Crystal record: TlNbS3 (Pnma)

TlNbS3 was modelled from TlTaS3 (Pnma) by replacing Ta by Nb.

Method
r2SCAN: meta-GGA DFT (VASP), gave the structure
HSE06@PBE: hybrid DFT (GPAW), at the r2SCAN geometry
PBE: plane-wave DFT (VASP), relaxed for itself
MACE-MPA-0: machine-learned potential, relaxed for itself

Computing times, on virtual CPUs of a shared server
Method | k-points | One run
r2SCAN (VASP) | 3×9×2 | not given
r2SCAN (GPAW) | 3×9×2 | 34 min on 8 CPUs
PBE (VASP) | 3×9×2 | not given
LAK (VASP) | 3×9×2 | not given
HSE06@PBE (GPAW) | 2×5×1 | 4 min on 6 CPUs
MACE-MPA-0 | n/a | under 1 s on 1 CPU
One run is the wall time to compute the 20-atom cell from scratch, at fixed geometry with those k-points, plus any analysis of its bands, orbitals and charges, which differs between methods.

Spin-orbit coupling is left out of the properties listed below, though the crystal holds Tl. The formation energy's elemental references include the S8 molecule. In PBE, the conduction edge lies off the points of symmetry and was only roughly located, which at times puts the electron mass 10% or more off.

Properties
Property | Method and value
Band gap (eV) | r2SCAN gives 0.66, HSE06@PBE gives 1.25, PBE gives 0.56
Formation energy (eV/atom) | r2SCAN gives −0.929, PBE gives −0.756, MACE-MPA-0 gives −0.748
Volume per atom (Å³) | r2SCAN gives 23.56, PBE gives 24.17, MACE-MPA-0 gives 24.01
Bulk modulus (GPa) | MACE-MPA-0 gives 29
Harmonic-mean electron mass (m_e) | PBE gives 0.651

In r2SCAN the gap is nearly direct; the valence edge is mainly S p; the conduction edge is mainly Nb d. LAK in the program VASP disagrees on the harmonic-mean electron mass, giving 0.829 m_e.

Stability
At 0 K, MACE-MPA-0 finds no imaginary vibration in a supercell of 80 atoms.

Structure
data_TlNbS3
_symmetry_space_group_name_H-M 'Pnma'
_symmetry_Int_Tables_number 62
_cell_length_a 9.318
_cell_length_b 3.519
_cell_length_c 14.371
_cell_angle_alpha 90
_cell_angle_beta 90
_cell_angle_gamma 90
loop_
_atom_site_label
_atom_site_fract_x
_atom_site_fract_y
_atom_site_fract_z
S1 0.0201 0.25 0.3999
S2 0.2413 0.75 0.2153
S3 0.1903 0.25 0.0007
Nb1 0.162 0.25 0.573
Tl1 0.4699 0.25 0.3312

Nb has 6 S at 2.23 to 2.82 Å.